Relaxed structures: Sc4CN

One point defect at a time was put into Sc4CN: N-on-C antisite; Sc vacancy (next to 2 C and 1 N); B interstitial. The perfect cell has 36 atoms. Its lattice was held, and the atoms relaxed.

Sc4CN (C2/m), relaxed in PBEsol:
{"group": "C2/m", "cell": {"a": 10.889, "b": 3.245, "c": 5.611, "beta": 99.87}, "sites": [["C", "2a", 0, 0, 0], ["N", "2d", 0, 0.5, 0.5], ["Sc", "4i", 0.1127, 0, 0.373], ["Sc", "4i", 0.1151, 0.5, 0.8696]]}

A neutral N-on-C antisite in Sc4CN (C2/m), 36-atom cell, relaxed in r2SCAN:
{"group": "C2/m", "cell": {"a": 14.359, "b": 9.827, "c": 10.98, "beta": 128.99}, "sites": [["C", "2d", 0, 0.5, 0.5], ["C", "4g", 0, 0.3313, 0], ["C", "4h", 0, 0.1671, 0.5], ["N", "2a", 0, 0, 0], ["N", "4i", 0.2499, 0.5, 0.2499], ["N", "8j", 0.2484, 0.1655, 0.2483], ["Sc", "4i", 0.0653, 0, 0.6796], ["Sc", "4i", 0.0656, 0.5, 0.18], ["Sc", "4i", 0.1844, 0, 0.0725], ["Sc", "4i", 0.1865, 0.5, 0.5738], ["Sc", "8j", 0.0645, 0.1651, 0.1784], ["Sc", "8j", 0.0653, 0.3338, 0.6801], ["Sc", "8j", 0.1863, 0.3333, 0.0733], ["Sc", "8j", 0.1868, 0.1671, 0.5743]]}

A neutral N-on-C antisite in Sc4CN (C2/m), 36-atom cell, relaxed in PBEsol:
{"group": "C2/m", "cell": {"a": 14.234, "b": 9.734, "c": 10.889, "beta": 129.04}, "sites": [["C", "2d", 0, 0.5, 0.5], ["C", "4g", 0, 0.3315, 0], ["C", "4h", 0, 0.167, 0.5], ["N", "2a", 0, 0, 0], ["N", "4i", 0.2498, 0.5, 0.2498], ["N", "8j", 0.2486, 0.1656, 0.2485], ["Sc", "4i", 0.0652, 0, 0.68], ["Sc", "4i", 0.0656, 0.5, 0.1804], ["Sc", "4i", 0.1845, 0, 0.0727], ["Sc", "4i", 0.1866, 0.5, 0.5737], ["Sc", "8j", 0.0645, 0.165, 0.1787], ["Sc", "8j", 0.0653, 0.3337, 0.6806], ["Sc", "8j", 0.1866, 0.3334, 0.0734], ["Sc", "8j", 0.187, 0.1671, 0.5743]]}

A neutral Sc vacancy (next to 2 C and 1 N) in Sc4CN (C2/m), 36-atom cell, relaxed in r2SCAN:
35
Lattice="3.7917 -4.9137 6.0968 -3.7917 -4.9137 -6.0968 7.1038 -4.9137 -4.7366" pbc="T T T"
Sc 3.919 -9.827 -8.697
N 2.465 -8.206 -8.147
Sc 3.157 -8.235 -5.996
C 1.78 -6.666 -5.452
Sc 0.219 -8.141 -4.89
C 7.084 -11.472 -4.723
C 7.084 -8.183 -4.723
Sc 5.618 -13.11 -4.199
Sc 5.617 -9.827 -4.154
Sc 5.618 -6.545 -4.199
Sc 2.247 -9.827 -3.266
Sc 2.222 -6.501 -3.278
Sc 2.222 -3.326 -3.278
N 0.816 -8.146 -2.732
Sc 7.681 -11.477 -2.548
Sc 7.681 -8.178 -2.548
N 0.914 -4.914 -2.517
Sc -0.576 -6.495 -2.181
Sc -0.576 -3.332 -2.181
N 6.257 -6.535 -2.05
N 6.232 -9.827 -1.994
Sc 4.83 -4.914 -1.509
Sc 4.819 -11.468 -1.438
Sc 4.819 -8.187 -1.438
Sc 1.454 -8.185 -0.564
Sc 1.454 -1.642 -0.564
Sc 1.483 -4.914 -0.462
C 0.018 -9.827 -0.02
Sc 6.949 -6.507 0.101
Sc 6.841 -9.827 0.16
C 5.572 -8.075 0.645
C 5.429 -4.914 0.671
Sc 4.011 -6.6 1.207
N 4.608 -6.595 3.365
Sc 3.16 -4.914 3.888

A neutral Sc vacancy (next to 2 C and 1 N) in Sc4CN (C2/m), 36-atom cell, relaxed in PBEsol:
35
Lattice="3.7619 -4.8669 6.0417 -3.7619 -4.8669 -6.0417 7.0426 -4.8669 -4.6907" pbc="T T T"
Sc 3.876 -9.734 -8.61
N 2.442 -8.126 -8.07
Sc 3.132 -8.159 -5.942
C 1.76 -6.599 -5.399
Sc 0.216 -8.072 -4.846
C 7.024 -11.364 -4.679
C 7.024 -8.104 -4.679
Sc 5.566 -12.989 -4.158
Sc 5.566 -6.478 -4.158
Sc 5.567 -9.734 -4.116
Sc 2.22 -9.734 -3.237
Sc 2.207 -6.442 -3.239
Sc 2.207 -3.292 -3.239
N 0.809 -8.07 -2.705
Sc 7.608 -11.362 -2.519
Sc 7.608 -8.106 -2.519
N 0.905 -4.867 -2.501
Sc -0.569 -6.432 -2.157
Sc -0.569 -3.302 -2.157
N 6.181 -9.734 -1.973
N 6.204 -6.474 -2.028
Sc 4.785 -4.867 -1.496
Sc 4.787 -11.372 -1.432
Sc 4.787 -8.095 -1.432
Sc 1.438 -8.105 -0.561
Sc 1.438 -1.629 -0.561
Sc 1.472 -4.867 -0.455
C 0.015 -9.734 -0.021
Sc 6.894 -6.442 0.1
Sc 6.79 -9.734 0.161
C 5.522 -8.001 0.643
C 5.386 -4.867 0.67
Sc 3.977 -6.529 1.196
N 4.571 -6.531 3.337
Sc 3.14 -4.867 3.85

A neutral B interstitial in Sc4CN (C2/m), 36-atom cell, relaxed in r2SCAN:
37
Lattice="3.7917 -4.9137 6.0968 -3.7917 -4.9137 -6.0968 7.1038 -4.9137 -4.7366" pbc="T T T"
Sc 3.928 -9.827 -8.638
N 2.433 -8.164 -8.151
B 4.805 -9.827 -6.464
Sc 3.14 -8.217 -5.979
C 1.635 -6.538 -5.412
Sc 0.184 -8.184 -4.868
Sc 0.177 -4.914 -4.844
Sc 5.645 -13.094 -4.198
Sc 5.64 -9.827 -4.22
Sc 5.645 -6.561 -4.198
Sc 2.277 -9.827 -3.269
Sc 2.26 -6.556 -3.242
Sc 2.26 -3.272 -3.242
N 0.857 -8.205 -2.714
N 0.89 -4.914 -2.713
Sc 7.713 -11.474 -2.551
Sc 7.713 -8.181 -2.551
Sc -0.641 -6.527 -2.158
Sc -0.641 -3.301 -2.158
N 6.225 -6.578 -2.054
N 6.289 -9.827 -2.003
Sc 4.838 -11.459 -1.482
Sc 4.838 -8.195 -1.482
Sc 4.844 -4.914 -1.491
Sc 1.469 -8.196 -0.558
Sc 1.469 -1.631 -0.558
Sc 1.463 -4.914 -0.546
C 0.057 -6.579 0.036
C 0.057 -3.249 0.036
Sc 6.91 -9.827 0.15
Sc 6.932 -6.524 0.118
C 5.427 -8.203 0.685
C 5.383 -4.914 0.69
Sc 3.976 -6.557 1.229
N 4.649 -6.536 3.383
Sc 3.189 -4.914 3.907
C 3.775 -4.914 6.064

A neutral B interstitial in Sc4CN (C2/m), 36-atom cell, relaxed in PBEsol:
37
Lattice="3.7619 -4.8669 6.0417 -3.7619 -4.8669 -6.0417 7.0426 -4.8669 -4.6907" pbc="T T T"
Sc 3.881 -9.734 -8.566
N 2.413 -8.089 -8.074
B 4.764 -9.734 -6.402
Sc 3.105 -8.131 -5.922
C 1.62 -6.476 -5.361
Sc 0.179 -8.107 -4.824
Sc 0.169 -4.867 -4.796
Sc 5.592 -12.968 -4.159
Sc 5.594 -9.734 -4.166
Sc 5.592 -6.5 -4.159
Sc 2.26 -9.734 -3.238
Sc 2.241 -6.492 -3.208
Sc 2.241 -3.242 -3.208
N 0.846 -8.127 -2.689
N 0.877 -4.867 -2.686
Sc 7.644 -11.367 -2.519
Sc 7.644 -8.1 -2.519
Sc -0.623 -6.473 -2.142
Sc -0.623 -3.261 -2.142
N 6.234 -9.734 -1.985
N 6.175 -6.512 -2.032
Sc 4.795 -11.351 -1.467
Sc 4.795 -8.117 -1.467
Sc 4.802 -4.867 -1.479
Sc 1.462 -8.117 -0.556
Sc 1.462 -1.617 -0.556
Sc 1.454 -4.867 -0.541
C 0.054 -6.516 0.035
C 0.054 -3.218 0.035
Sc 6.867 -6.47 0.119
Sc 6.852 -9.734 0.151
C 5.382 -8.125 0.681
C 5.343 -4.867 0.685
Sc 3.941 -6.493 1.218
N 4.608 -6.474 3.353
Sc 3.169 -4.867 3.867
C 3.749 -4.867 6.01
